Crystal record: SrCuZnAs2 (F222)

This crystal was derived from SrPdZnAs2 (I-4m2) by replacing Pd by Cu, then rearranging the Zn and Cu atoms into a pattern of space group F222.

How was it computed?
The geometry is from r2SCAN (VASP, 500 eV cutoff) under symmetry constraints. Values from PBEsol (GPAW) and the machine-learned potential PET-OMAD-S follow a separate relaxation.

Computing times, on virtual CPUs of a shared Intel Xeon server
Method | k-points | One run
r2SCAN (VASP) | 6×6×6 | not given
r2SCAN (GPAW) | 6×6×6 | 23 min on 8 CPUs
PBEsol (GPAW) | 6×6×6 | 7.8 min on 8 CPUs
PET-OMAD-S | n/a | under 1 s on 1 CPU
One run is the wall time to compute the 15-atom cell from scratch, at fixed geometry with those k-points, plus any analysis of its bands, orbitals and charges, which differs between methods.

The density of states is a broadened average over interpolated bands, and can be 20% or more from the value at the Fermi level itself. The k-mesh alone can make changes of about 3% in the density of states, so its trend here is hardly resolved.

Where are the atoms?
data_SrCuZnAs2
_symmetry_space_group_name_H-M 'F222'
_symmetry_Int_Tables_number 22
_cell_length_a 5.679
_cell_length_b 12.62
_cell_length_c 17.163
_cell_angle_alpha 90
_cell_angle_beta 90
_cell_angle_gamma 90
loop_
_atom_site_label
_atom_site_fract_x
_atom_site_fract_y
_atom_site_fract_z
Zn1 0.25 0.25 0.5815
Cu1 0.25 0.25 0.25
As1 0.007 0.1332 0.1664
As2 0 0.369 0
Sr1 0 0 0.3331
Sr2 0 0 0
Cu2 0.25 0.25 0.0834
Zn2 0.25 0.25 0.75

What does the calculation predict?
Formation energy (eV/atom): r2SCAN gives −0.646, PBEsol gives −0.542, PET-OMAD-S gives −0.548
Volume per atom (Å³): r2SCAN gives 20.50, PBEsol gives 19.76, PET-OMAD-S gives 19.72
Bulk modulus (GPa): PET-OMAD-S gives 62
Density of states within 0.4 eV of E_F (states/eV per atom): r2SCAN gives 0.36, PBEsol gives 0.34

It has no band gap in r2SCAN, and the states at the Fermi level are mainly As p and Cu d.

What is known of its stability?
At 0 K, PET-OMAD-S finds no imaginary vibration in a supercell of 60 atoms.